Relaxed structures: Cs2PtIBr3

In Cs2PtIBr3, one I atom in 4 was replaced by S, Se or Te. All runs used one cell of 28 atoms, in which the atoms and the lattice relaxed.

Cs2PtIBr3 (Amm2), relaxed in PBEsol:
{"group": "Amm2", "cell": {"a": 4.96, "b": 11.257, "c": 10.59}, "sites": [["Br", "2a", 0, 0, 0.2332], ["Br", "4d", 0, 0.2165, 0.0021], ["Cs", "4e", 0.5, 0.2368, 0.2523], ["I", "2a", 0, 0, 0.7571], ["Pt", "2a", 0, 0, 0.0009]]}

S substituting for I in Cs2PtIBr3 (Amm2), 1 in 4, spin-polarized, relaxed in PBEsol:
{"group": "Imm2", "cell": {"a": 11.163, "b": 19.614, "c": 10.711}, "sites": [["Br", "2a", 0, 0, 0.774], ["Br", "2b", 0, 0.5, 0.766], ["Br", "4c", 0.2183, 0, 0.003], ["Br", "4c", 0.2188, 0.5, 0.9969], ["Br", "4d", 0, 0.2458, 0.7704], ["Br", "8e", 0.2183, 0.2496, 0.9985], ["Cs", "8e", 0.2364, 0.3735, 0.7483], ["Cs", "8e", 0.2458, 0.1205, 0.7493], ["I", "2a", 0, 0, 0.2446], ["I", "4d", 0, 0.2509, 0.2406], ["Pt", "2a", 0, 0, 0.0035], ["Pt", "2b", 0, 0.5, 0.0001], ["Pt", "4d", 0, 0.2491, 0.9996], ["S", "2b", 0, 0.5, 0.2064]]}

Se substituting for I in Cs2PtIBr3 (Amm2), 1 in 4, spin-polarized, relaxed in PBEsol:
{"group": "Imm2", "cell": {"a": 11.237, "b": 19.617, "c": 10.685}, "sites": [["Br", "2a", 0, 0, 0.2276], ["Br", "2b", 0, 0.5, 0.2355], ["Br", "4c", 0.2169, 0, 0.9983], ["Br", "4c", 0.2172, 0.5, 0.0031], ["Br", "4d", 0, 0.2475, 0.2304], ["Br", "8e", 0.2169, 0.2502, 0.0016], ["Cs", "8e", 0.2369, 0.374, 0.2522], ["Cs", "8e", 0.2413, 0.1218, 0.251], ["I", "2a", 0, 0, 0.7558], ["I", "4d", 0, 0.252, 0.7589], ["Pt", "2a", 0, 0, 0.9975], ["Pt", "2b", 0, 0.5, 0.0006], ["Pt", "4d", 0, 0.25, 0.0005], ["Se", "2b", 0, 0.5, 0.7814]]}

Te substituting for I in Cs2PtIBr3 (Amm2), 1 in 4, spin-polarized, relaxed in PBEsol:
{"group": "Imm2", "cell": {"a": 11.385, "b": 19.61, "c": 10.634}, "sites": [["Br", "2a", 0, 0, 0.2303], ["Br", "2b", 0, 0.5, 0.2386], ["Br", "4c", 0.2141, 0, 0.0006], ["Br", "4c", 0.2143, 0.5, 0.0028], ["Br", "4d", 0, 0.2506, 0.2317], ["Br", "8e", 0.2141, 0.2512, 0.0017], ["Cs", "8e", 0.2332, 0.124, 0.2512], ["Cs", "8e", 0.2374, 0.375, 0.2533], ["I", "2a", 0, 0, 0.7561], ["I", "4d", 0, 0.2544, 0.7579], ["Pt", "2a", 0, 0, 0.9988], ["Pt", "2b", 0, 0.5, 0.0008], ["Pt", "4d", 0, 0.2519, 0.0005], ["Te", "2b", 0, 0.5, 0.7637]]}
